Relaxed structures: InAs

Films of InAs with (001) faces were cut to different thicknesses. Each has the bulk's composition, and bare surfaces. The in-plane lattice was held at the bulk's, and all atoms relaxed.

The (001) surface of InAs (P42/mnm), 4.3 Å film, relaxed in HSE06:
8
Lattice="7.4608 0 0 0 7.4608 0 0 0 15.1581" pbc="T T F"
As 2.408 2.408 6.223
As 5.053 5.053 6.223
In 4.87 2.591 7.135
In 2.591 4.87 7.135
In 1.139 1.139 8.023
In 6.322 6.322 8.023
As 6.138 1.322 8.935
As 1.322 6.138 8.935

The (001) surface of InAs (P42/mnm), 4.3 Å film, relaxed in PBEsol:
8
Lattice="7.431 0 0 0 7.431 0 0 0 15.1581" pbc="T T F"
As 2.395 2.395 6.211
As 5.036 5.036 6.211
In 4.848 2.583 7.143
In 2.583 4.848 7.143
In 1.133 1.133 8.015
In 6.298 6.298 8.015
As 6.111 1.32 8.947
As 1.32 6.111 8.947

The (001) surface of InAs (P42/mnm), 4.3 Å film, relaxed in r2SCAN:
8
Lattice="7.4539 0 0 0 7.4539 0 0 0 15.1581" pbc="T T F"
As 2.395 2.395 6.22
As 5.059 5.059 6.22
In 4.863 2.59 7.122
In 2.59 4.863 7.122
In 1.137 1.137 8.036
In 6.317 6.317 8.036
As 6.122 1.332 8.938
As 1.332 6.122 8.938

The (001) surface of InAs (P42/mnm), 6.5 Å film, relaxed in HSE06:
12
Lattice="7.4608 0 0 0 7.4608 0 0 0 17.3163" pbc="T T F"
As 2.295 2.295 6.276
As 5.166 5.166 6.276
In 4.839 2.621 6.885
In 2.621 4.839 6.885
As 6.207 1.254 8.658
In 1.487 1.487 8.658
In 5.974 5.974 8.658
As 1.254 6.207 8.658
In 4.839 2.621 10.431
In 2.621 4.839 10.431
As 2.295 2.295 11.04
As 5.166 5.166 11.04

The (001) surface of InAs (P42/mnm), 6.5 Å film, relaxed in PBEsol:
12
Lattice="7.431 0 0 0 7.431 0 0 0 17.3163" pbc="T T F"
As 2.279 2.279 6.271
As 5.152 5.152 6.271
In 4.817 2.614 6.904
In 2.614 4.817 6.904
As 6.195 1.236 8.658
In 1.496 1.496 8.658
In 5.935 5.935 8.658
As 1.236 6.195 8.658
In 4.817 2.614 10.412
In 2.614 4.817 10.412
As 2.279 2.279 11.046
As 5.152 5.152 11.046

The (001) surface of InAs (P42/mnm), 6.5 Å film, relaxed in r2SCAN:
12
Lattice="7.4539 0 0 0 7.4539 0 0 0 17.3163" pbc="T T F"
As 2.284 2.284 6.272
As 5.17 5.17 6.272
In 4.832 2.622 6.878
In 2.622 4.832 6.878
As 6.195 1.259 8.658
In 1.482 1.482 8.658
In 5.972 5.972 8.658
As 1.259 6.195 8.658
In 4.832 2.622 10.439
In 2.622 4.832 10.439
As 2.284 2.284 11.045
As 5.17 5.17 11.045

The (001) surface of InAs (P42/mnm), 8.6 Å film, relaxed in HSE06:
16
Lattice="7.4608 0 0 0 7.4608 0 0 0 19.4744" pbc="T T F"
As 2.316 2.316 6.265
As 5.144 5.144 6.265
In 4.828 2.633 6.978
In 2.633 4.828 6.978
In 1.403 1.403 8.535
In 6.058 6.058 8.535
As 6.173 1.288 8.712
As 1.288 6.173 8.712
As 2.442 2.442 10.762
As 5.019 5.019 10.762
In 5.133 2.328 10.939
In 2.328 5.133 10.939
In 1.098 1.098 12.496
In 6.363 6.363 12.496
As 6.047 1.414 13.209
As 1.414 6.047 13.209

The (001) surface of InAs (P42/mnm), 8.6 Å film, relaxed in PBEsol:
16
Lattice="7.431 0 0 0 7.431 0 0 0 19.4744" pbc="T T F"
As 2.3 2.3 6.268
As 5.131 5.131 6.268
In 4.804 2.627 7.001
In 2.627 4.804 7.001
In 1.407 1.407 8.546
In 6.024 6.024 8.546
As 6.158 1.273 8.715
As 1.273 6.158 8.715
As 2.442 2.442 10.759
As 4.989 4.989 10.759
In 5.123 2.308 10.928
In 2.308 5.123 10.928
In 1.089 1.089 12.474
In 6.342 6.342 12.474
As 6.016 1.415 13.206
As 1.415 6.016 13.206

The (001) surface of InAs (P42/mnm), 8.6 Å film, relaxed in r2SCAN:
16
Lattice="7.4539 0 0 0 7.4539 0 0 0 19.4744" pbc="T T F"
As 2.306 2.306 6.259
As 5.148 5.148 6.259
In 4.821 2.633 6.968
In 2.633 4.821 6.968
In 1.398 1.398 8.534
In 6.056 6.056 8.534
As 6.16 1.294 8.711
As 1.294 6.16 8.711
As 2.433 2.433 10.763
As 5.021 5.021 10.763
In 5.125 2.329 10.941
In 2.329 5.125 10.941
In 1.094 1.094 12.506
In 6.36 6.36 12.506
As 6.033 1.421 13.215
As 1.421 6.033 13.215

The (001) surface of InAs (P42/mnm), 10.8 Å film, relaxed in HSE06:
20
Lattice="7.4608 0 0 0 7.4608 0 0 0 21.6325" pbc="T T F"
As 2.31 2.31 6.275
As 5.151 5.151 6.275
In 4.828 2.633 6.955
In 2.633 4.828 6.955
In 1.409 1.409 8.561
In 6.052 6.052 8.561
As 6.176 1.285 8.686
As 1.285 6.176 8.686
As 2.381 2.381 10.816
In 5.062 2.399 10.816
In 2.399 5.062 10.816
As 5.079 5.079 10.816
As 6.176 1.285 12.946
As 1.285 6.176 12.946
In 1.409 1.409 13.072
In 6.052 6.052 13.072
In 4.828 2.633 14.677
In 2.633 4.828 14.677
As 2.31 2.31 15.358
As 5.151 5.151 15.358

The (001) surface of InAs (P42/mnm), 10.8 Å film, relaxed in PBEsol:
20
Lattice="7.431 0 0 0 7.431 0 0 0 21.6325" pbc="T T F"
As 2.295 2.295 6.278
As 5.136 5.136 6.278
In 4.805 2.626 6.984
In 2.626 4.805 6.984
In 1.411 1.411 8.567
In 6.02 6.02 8.567
As 6.16 1.271 8.698
As 1.271 6.16 8.698
As 2.374 2.374 10.816
In 5.044 2.387 10.816
In 2.387 5.044 10.816
As 5.057 5.057 10.816
As 6.16 1.271 12.934
As 1.271 6.16 12.934
In 1.411 1.411 13.065
In 6.02 6.02 13.065
In 4.805 2.626 14.649
In 2.626 4.805 14.649
As 2.295 2.295 15.354
As 5.136 5.136 15.354

The (001) surface of InAs (P42/mnm), 10.8 Å film, relaxed in r2SCAN:
20
Lattice="7.4539 0 0 0 7.4539 0 0 0 21.6325" pbc="T T F"
As 2.3 2.3 6.267
As 5.154 5.154 6.267
In 4.821 2.633 6.944
In 2.633 4.821 6.944
In 1.404 1.404 8.558
In 6.049 6.049 8.558
As 6.164 1.29 8.684
As 1.29 6.164 8.684
As 2.372 2.372 10.816
In 5.053 2.401 10.816
In 2.401 5.053 10.816
As 5.082 5.082 10.816
As 6.164 1.29 12.948
As 1.29 6.164 12.948
In 1.404 1.404 13.075
In 6.049 6.049 13.075
In 4.821 2.633 14.689
In 2.633 4.821 14.689
As 2.3 2.3 15.366
As 5.154 5.154 15.366
